Crystal record: Ag2Mg3Zn (P63/mmc)

Ag2Mg3Zn was modelled from AgZn2 (P63/mmc) by replacing 75% of the Zn by Mg in an ordered pattern.

Method
Structure relaxed by r2SCAN in our DFT code. Relaxed separately: PBEsol (our DFT code) and the machine-learned potential PET-OMAD-S.

Computing times, on virtual CPUs of a shared Intel Xeon (Granite Rapids) server
Method | k-points | One run
r2SCAN (our DFT code) | 7×7×4 | 1.8 min on 1 CPU
r2SCAN (VASP) | 7×7×4 | not given
PBEsol (our DFT code) | 7×7×4 | 88 s on 1 CPU
r2SCAN (our DFT code, second run) | 7×7×4 | 54 s on 1 CPU
PET-OMAD-S | n/a | under 1 s on 1 CPU
One run is the wall time to compute the 12-atom cell from scratch, at fixed geometry with those k-points, plus any analysis of its bands, orbitals and charges, which differs between methods.

A machine-learned potential finds that this structure, once disturbed, distorts and gains at least 184 meV per atom. The density of states is a broadened average over interpolated bands, and can be 20% or more from the value at the Fermi level itself.

Structure
Hexagonal, P63/mmc (No. 194), with a = 5.757 Å, c = 7.931 Å
Zn 2a (0, 0, 0)
Mg 6h (0.3431, 0.1716, 1/4)
Ag 4f (1/3, 2/3, 0.069)

Properties
Property | r2SCAN | PBEsol | PET-OMAD-S
Formation energy (eV/atom) | 0.075 | 0.054 | 0.059
Volume per atom (Å³) | 18.97 | 18.62 | 18.65
Bulk modulus (GPa) | n/a | 53 | n/a
Density of states within 0.4 eV of E_F (states/eV per atom) | 0.25 | 0.26 | n/a
Shear modulus (GPa) | n/a | 24 | n/a
Debye temperature from elasticity (K) | n/a | 270 | n/a

It has no band gap in r2SCAN.

Stability
At 0 K, r2SCAN finds it unstable, with imaginary vibration at the zone centre (down to 98i cm⁻¹). In r2SCAN it is unstable against its elements.